Crystal record: LaCu2Al3 (P6/mmm)

This crystal was built from LaPd2Al3 (P6/mmm) by replacing Pd by Cu.

How was it computed?
We optimised the atoms and lattice with plane-wave r2SCAN in our DFT code, keeping the symmetry. For comparison we relaxed it with the hybrid HSE06 (our DFT code).

Computing times, on virtual CPUs of a shared AMD EPYC server
Method | k-points | One run
r2SCAN (our DFT code) | 9×9×10 | 33 s on 1 CPU
r2SCAN+rVV10 (our DFT code) | 9×9×10 | 17 s on 1 CPU
rMS-RPBEl (VASP) | 9×9×10 | not given
HSE06 (our DFT code) | 7×7×8 | 32 s on 4 CPUs
HSE12s (our DFT code) | 7×7×8 | 37 s on 4 CPUs
One run is the wall time to compute the 6-atom cell from scratch, at fixed geometry with those k-points, plus any analysis of its bands, orbitals and charges, which differs between methods.

The plasma energy is the unscreened one, from the bands' slopes on the Fermi surface, which was sampled on a fine grid of its own, and not on the k-mesh. It is not the plasmon's energy, which is shifted by transitions between bands. Among metals that have been measured, Drude fits to optical data mostly come within 10% of such values for simple and noble metals. They are up to about 40% lower for transition metals and their compounds, and lower still for strongly correlated ones. The mean over directions is a root mean square. The resistivity is only the part that phonons cause in a perfect, ordered crystal, by the Boltzmann equation with harmonic phonons and no thermal expansion. In tests, half of 74 compounds measured 1.1 to 2 times r2SCAN's value, or 1.2 to 2.1 times PBEsol's, in part from their defects. A quarter measured more, carbides often several times as much, and a few about a third less than was computed. The mean over directions is the inverse of the mean conductivity, and is near a polycrystal's value. HSE06 tends to make a metal's bands too wide and its moments too large, so a GGA is often nearer to measurement.

Where are the atoms?
data_LaCu2Al3
_symmetry_space_group_name_H-M 'P6/mmm'
_symmetry_Int_Tables_number 191
_cell_length_a 5.45
_cell_length_b 5.45
_cell_length_c 4.107
_cell_angle_alpha 90
_cell_angle_beta 90
_cell_angle_gamma 120
loop_
_atom_site_label
_atom_site_fract_x
_atom_site_fract_y
_atom_site_fract_z
Al1 0 0.5 0.5
Cu1 0.3333 0.6667 0
La1 0 0 0

What is known of its stability?
At 0 K, r2SCAN finds no imaginary vibration in a supercell of 72 atoms.

What does the calculation predict?
Property | r2SCAN | HSE06
Formation energy (eV/atom) | −0.489 | −0.502
Volume per atom (Å³) | 17.61 | 17.81
Resistivity from phonons at 300 K (mean over directions), in μΩ cm | 16.3 | n/a
Drude plasma energy (mean over directions), in eV | 4.43 | n/a

It has no band gap in r2SCAN. It has none in HSE06 or HSE12s either.